Relaxed structures: RuBr3

One point defect at a time was put into strained RuBr3: Ru vacancy; Ru interstitial. The perfect cell has 24 atoms. Its lattice was held, and the atoms relaxed.

RuBr3 (P63/mcm), under +1.2% of biaxial strain in the (0001) plane, relaxed in rev-vdW-DF2 (VASP):
{"group": "P6_3/mcm", "cell": {"a": 6.485, "c": 5.819}, "sites": [["Br", "6g", 0, 0.3145, 0.75], ["Ru", "2b", 0, 0, 0]]}

A neutral Ru vacancy in RuBr3 (P63/mcm), under +1.2% of biaxial strain in the (0001) plane, 24-atom cell, relaxed in rev-vdW-DF2 (VASP):
{"group": "R-3m", "cell": {"a": 11.233, "c": 17.456}, "sites": [["Br", "18h", 0.1008, 0.2015, 0.7528], ["Br", "18h", 0.1042, 0.2083, 0.0772], ["Br", "18h", 0.1055, 0.2111, 0.418], ["Ru", "3b", 0, 0, 0.5], ["Ru", "6c", 0, 0, 0.1511], ["Ru", "6c", 0, 0, 0.3372]]}

A neutral Ru interstitial in RuBr3 (P63/mcm), under +1.2% of biaxial strain in the (0001) plane, 24-atom cell, relaxed in rev-vdW-DF2 (VASP):
{"group": "R32", "cell": {"a": 11.233, "c": 17.456}, "sites": [["Br", "18f", 0.1005, 0.2244, 0.7512], ["Br", "18f", 0.1014, 0.5398, 0.747], ["Br", "18f", 0.1076, 0.5549, 0.0886], ["Ru", "3b", 0, 0, 0.5], ["Ru", "9d", 0, 0.337, 0], ["Ru", "9e", 0, 0.3336, 0.5]]}
